Relaxed structures: Pb3HfTi2O9

In Pb3HfTi2O9, every Ti atom was replaced by Zr, Nb or Sn. Each began in the structure of Pb3HfTi2O9, and the atoms and the lattice relaxed within its symmetry.

Pb3HfTi2O9 (Cmmm), unstable to distortion according to a learned potential, relaxed in PBE (CP2K):
{"group": "Cmmm", "cell": {"a": 5.703, "b": 17.101, "c": 4.049}, "sites": [["Hf", "2c", 0, 0.5, 0.5], ["O", "2b", 0, 0.5, 0], ["O", "4f", 0.25, 0.25, 0.5], ["O", "4i", 0, 0.1708, 0], ["O", "8q", 0.2399, 0.0855, 0.5], ["Pb", "2a", 0, 0, 0], ["Pb", "4i", 0, 0.3238, 0], ["Ti", "4j", 0, 0.1656, 0.5]]}

Pb3HfZr2O9 (Cmmm), unstable to distortion according to a learned potential, relaxed in r2SCAN (VASP):
{"group": "Cmmm", "cell": {"a": 5.863, "b": 17.688, "c": 4.134}, "sites": [["Hf", "2c", 0, 0.5, 0.5], ["O", "2b", 0, 0.5, 0], ["O", "4f", 0.25, 0.25, 0.5], ["O", "4i", 0, 0.1758, 0], ["O", "8q", 0.2465, 0.0816, 0.5], ["Pb", "2a", 0, 0, 0], ["Pb", "4i", 0, 0.3223, 0], ["Zr", "4j", 0, 0.1637, 0.5]]}

Pb3HfZr2O9 (Cmmm), unstable to distortion according to a learned potential, relaxed in PBEsol (GPAW):
{"group": "Cmmm", "cell": {"a": 5.84, "b": 17.663, "c": 4.112}, "sites": [["Hf", "2c", 0, 0.5, 0.5], ["O", "2b", 0, 0.5, 0], ["O", "4f", 0.25, 0.25, 0.5], ["O", "4i", 0, 0.1777, 0], ["O", "8q", 0.2439, 0.0819, 0.5], ["Pb", "2a", 0, 0, 0], ["Pb", "4i", 0, 0.32, 0], ["Zr", "4j", 0, 0.1636, 0.5]]}

Pb3HfZr2O9 (Cmmm), unstable to distortion according to a learned potential, relaxed in PBE (CP2K):
{"group": "Cmmm", "cell": {"a": 5.92, "b": 17.801, "c": 4.168}, "sites": [["Hf", "2c", 0, 0.5, 0.5], ["O", "2b", 0, 0.5, 0], ["O", "4f", 0.25, 0.25, 0.5], ["O", "4i", 0, 0.1567, 0], ["O", "8q", 0.2429, 0.417, 0.5], ["Pb", "2a", 0, 0, 0], ["Pb", "4i", 0, 0.344, 0], ["Zr", "4j", 0, 0.168, 0.5]]}

Pb3HfNb2O9 (Cmmm), relaxed in r2SCAN (VASP):
{"group": "Cmmm", "cell": {"a": 5.786, "b": 17.261, "c": 4.077}, "sites": [["Hf", "2c", 0, 0.5, 0.5], ["Nb", "4j", 0, 0.1695, 0.5], ["O", "2b", 0, 0.5, 0], ["O", "4f", 0.25, 0.25, 0.5], ["O", "4i", 0, 0.1676, 0], ["O", "8q", 0.2489, 0.0853, 0.5], ["Pb", "2a", 0, 0, 0], ["Pb", "4i", 0, 0.3364, 0]]}

Pb3HfNb2O9 (Cmmm), relaxed in PBE (CP2K):
{"group": "Cmmm", "cell": {"a": 5.837, "b": 17.425, "c": 4.109}, "sites": [["Hf", "2c", 0, 0.5, 0.5], ["Nb", "4j", 0, 0.1693, 0.5], ["O", "2b", 0, 0.5, 0], ["O", "4f", 0.25, 0.25, 0.5], ["O", "4i", 0, 0.1674, 0], ["O", "8q", 0.2499, 0.0849, 0.5], ["Pb", "2a", 0, 0, 0], ["Pb", "4i", 0, 0.3367, 0]]}

Pb3HfSn2O9 (Cmmm), unstable to distortion according to a learned potential, relaxed in r2SCAN (VASP):
{"group": "Cmmm", "cell": {"a": 5.781, "b": 17.357, "c": 4.105}, "sites": [["Hf", "2c", 0, 0.5, 0.5], ["O", "2b", 0, 0.5, 0], ["O", "4f", 0.25, 0.25, 0.5], ["O", "4i", 0, 0.1708, 0], ["O", "8q", 0.2472, "1/12", 0.5], ["Pb", "2a", 0, 0, 0], ["Pb", "4i", 0, 0.3285, 0], ["Sn", "4j", 0, 0.166, 0.5]]}

Pb3HfSn2O9 (Cmmm), unstable to distortion according to a learned potential, relaxed in PBEsol (GPAW):
{"group": "Cmmm", "cell": {"a": 5.768, "b": 17.347, "c": 4.099}, "sites": [["Hf", "2c", 0, 0.5, 0.5], ["O", "2b", 0, 0.5, 0], ["O", "4f", 0.25, 0.25, 0.5], ["O", "4i", 0, 0.1741, 0], ["O", "8q", 0.245, 0.0834, 0.5], ["Pb", "2a", 0, 0, 0], ["Pb", "4i", 0, 0.3259, 0], ["Sn", "4j", 0, 0.1659, 0.5]]}

Pb3HfSn2O9 (Cmmm), unstable to distortion according to a learned potential, relaxed in PBE (CP2K):
{"group": "Cmmm", "cell": {"a": 5.851, "b": 17.581, "c": 4.159}, "sites": [["Hf", "2c", 0, 0.5, 0.5], ["O", "2b", 0, 0.5, 0], ["O", "4f", 0.25, 0.25, 0.5], ["O", "4i", 0, 0.1707, 0], ["O", "8q", 0.2488, 0.0824, 0.5], ["Pb", "2a", 0, 0, 0], ["Pb", "4i", 0, 0.3281, 0], ["Sn", "4j", 0, 0.1649, 0.5]]}

Pb3HfSn2O9 (Cmmm), held on the lattice of Pb3HfTi2O9, relaxed in r2SCAN (VASP):
{"group": "Cmmm", "cell": {"a": 5.657, "b": 16.96, "c": 4.02}, "sites": [["Hf", "2c", 0, 0.5, 0.5], ["O", "2b", 0, 0.5, 0], ["O", "4f", 0.25, 0.25, 0.5], ["O", "4i", 0, 0.1685, 0], ["O", "8q", 0.248, 0.0837, 0.5], ["Pb", "2a", 0, 0, 0], ["Pb", "4i", 0, 0.3313, 0], ["Sn", "4j", 0, 0.1667, 0.5]]}

Pb3HfSn2O9 (Cmmm), held on the lattice of Pb3HfTi2O9, relaxed in PBEsol (GPAW):
{"group": "Cmmm", "cell": {"a": 5.642, "b": 16.921, "c": 4.016}, "sites": [["Hf", "2c", 0, 0.5, 0.5], ["O", "2b", 0, 0.5, 0], ["O", "4f", 0.25, 0.25, 0.5], ["O", "4i", 0, 0.1702, 0], ["O", "8q", 0.2464, 0.084, 0.5], ["Pb", "2a", 0, 0, 0], ["Pb", "4i", 0, 0.3301, 0], ["Sn", "4j", 0, 0.1669, 0.5]]}
